Tetragonal ZrV2B2 from first principles

The starting structure is a calculated one from the Open Quantum Materials Database.

Method
PBEsol: plane-wave DFT (our DFT code), gave the structure
HSE06: hybrid DFT (our DFT code), at the PBEsol geometry
PET-OMat-S: machine-learned potential, relaxed for itself

Computing times, on virtual CPUs of a shared AMD EPYC server
Method | k-points | One run
PBEsol (our DFT code) | 11×11×11 | 30 s on 1 CPU
r2SCAN (VASP) | 11×11×11 | not given
mBEEF (VASP) | 11×11×11 | not given
HSE06 (our DFT code) | 10×10×10 | 82 s on 6 CPUs
PET-OMat-S | n/a | under 1 s on 1 CPU
One run is the wall time to compute the 5-atom cell from scratch, at fixed geometry with those k-points, plus any analysis of its bands, orbitals and charges, which differs between methods.

HSE06 tends to make a metal's bands too wide and its moments too large, so a GGA is often nearer to measurement. The density of states is a broadened average over interpolated bands, and can be 20% or more from the value at the Fermi level itself.

Structure
The crystal is tetragonal (I4/mmm). Its primitive cell in extended XYZ format, in Å:
5
Lattice="0 -3.3885 0 -3.3885 0 0 -1.6942 -1.6942 -4.9534" pbc="T T T"
B -1.694 -1.694 -0.886
B -3.388 -3.388 -4.068
V -1.694 -3.388 -2.477
V -3.388 -1.694 -2.477
Zr 0 0 0

Properties
Property | PBEsol | HSE06 | PET-OMat-S
Formation energy (eV/atom) | −0.666 | n/a | −0.630
Volume per atom (Å³) | 11.37 | n/a | 11.71
Bulk modulus (GPa) | 223 | n/a | 212
Density of states at E_F (states/eV per atom) | 0.50 | 0.32 | n/a
Shear modulus (GPa) | 128 | n/a | 124
Highest phonon at Γ (cm⁻¹) | 740 | n/a | 665

It has no band gap in PBEsol, and the states at the Fermi level are mainly V d. It has none in HSE06 either.

Stability
At 0 K, PBEsol finds no imaginary vibration at the zone centre.